Relaxed structures: SrIrIn2

Films of SrIrIn2 with (001) faces were cut to different thicknesses. Each has the bulk's composition, and bare surfaces. The in-plane lattice was held at the bulk's, and all atoms relaxed.

The (001) surface of SrIrIn2 (Cmcm), 4.0 Å film, relaxed in r2SCAN:
4
Lattice="5.9542 0.0169 0 -1.6153 4.0607 0 0 0 16.1746" pbc="T T F"
In 3.459 1.376 6.542
Sr 0.68 0.271 8.087
Ir 2.26 3.251 8.087
In 3.459 1.376 9.632

The (001) surface of SrIrIn2 (Cmcm), 4.0 Å film, relaxed in PBEsol:
4
Lattice="5.8489 0.0069 0 -1.5935 4.0058 0 0 0 16.1746" pbc="T T F"
In 3.413 1.358 6.531
Sr 0.67 0.266 8.087
Ir 2.178 3.186 8.087
In 3.413 1.358 9.644

The (001) surface of SrIrIn2 (Cmcm), 8.0 Å film, relaxed in r2SCAN:
8
Lattice="5.9542 0.0169 0 -1.6153 4.0607 0 0 0 20.1938" pbc="T T F"
In 3.427 1.363 6.624
Sr 0.604 0.24 7.96
Ir 2.105 3.189 8.095
In 3.543 1.41 9.717
In 0.796 2.668 10.476
Ir 2.234 0.889 12.098
Sr 3.735 3.837 12.234
In 0.912 2.714 13.57

The (001) surface of SrIrIn2 (Cmcm), 8.0 Å film, relaxed in PBEsol:
8
Lattice="5.8489 0.0069 0 -1.5935 4.0058 0 0 0 20.1938" pbc="T T F"
In 3.396 1.351 6.612
Sr 0.617 0.245 7.98
Ir 2.061 3.14 8.1
In 3.51 1.396 9.718
In 0.745 2.616 10.476
Ir 2.195 0.873 12.094
Sr 3.639 3.767 12.214
In 0.859 2.662 13.582

The (001) surface of SrIrIn2 (Cmcm), 12.1 Å film, relaxed in r2SCAN:
12
Lattice="5.9542 0.0169 0 -1.6153 4.0607 0 0 0 24.213" pbc="T T F"
In 3.454 1.374 6.607
Sr 0.635 0.252 7.98
Ir 2.138 3.202 8.078
In 3.536 1.407 9.699
In 0.825 2.68 10.504
Ir 2.283 0.908 12.107
Sr 3.756 3.846 12.107
In 0.825 2.68 13.709
In 3.536 1.407 14.514
Ir 2.138 3.202 16.135
Sr 0.635 0.252 16.233
In 3.454 1.374 17.606

The (001) surface of SrIrIn2 (Cmcm), 12.1 Å film, relaxed in PBEsol:
12
Lattice="5.8489 0.0069 0 -1.5935 4.0058 0 0 0 24.213" pbc="T T F"
In 3.417 1.359 6.598
Sr 0.637 0.254 8.006
Ir 2.085 3.149 8.088
In 3.505 1.394 9.707
In 0.762 2.623 10.501
Ir 2.23 0.887 12.107
Sr 3.653 3.773 12.107
In 0.762 2.623 13.712
In 3.505 1.394 14.506
Ir 2.085 3.149 16.125
Sr 0.637 0.254 16.207
In 3.417 1.359 17.615

The (001) surface of SrIrIn2 (Cmcm), 16.1 Å film, relaxed in r2SCAN:
16
Lattice="5.9542 0.0169 0 -1.6153 4.0607 0 0 0 28.2323" pbc="T T F"
In 3.414 1.358 6.603
Sr 0.608 0.242 7.988
Ir 2.119 3.194 8.057
In 3.509 1.396 9.694
In 0.792 2.667 10.494
Ir 2.251 0.895 12.089
Sr 3.729 3.835 12.119
In 0.836 2.684 13.683
In 3.502 1.393 14.55
Sr 0.61 0.243 16.113
Ir 2.088 3.182 16.143
In 3.547 1.411 17.738
In 0.83 2.682 18.538
Ir 2.22 0.883 20.175
Sr 3.731 3.836 20.244
In 0.924 2.719 21.629

The (001) surface of SrIrIn2 (Cmcm), 16.1 Å film, relaxed in PBEsol:
16
Lattice="5.8489 0.0069 0 -1.5935 4.0058 0 0 0 28.2323" pbc="T T F"
In 3.386 1.347 6.598
Sr 0.615 0.244 8.013
Ir 2.064 3.141 8.078
In 3.484 1.386 9.709
In 0.736 2.613 10.499
Ir 2.207 0.878 12.096
Sr 3.633 3.765 12.129
In 0.774 2.628 13.694
In 3.481 1.385 14.539
Sr 0.623 0.248 16.103
Ir 2.048 3.135 16.137
In 3.519 1.4 17.734
In 0.772 2.627 18.524
Ir 2.192 0.872 20.154
Sr 3.641 3.768 20.219
In 0.869 2.666 21.634
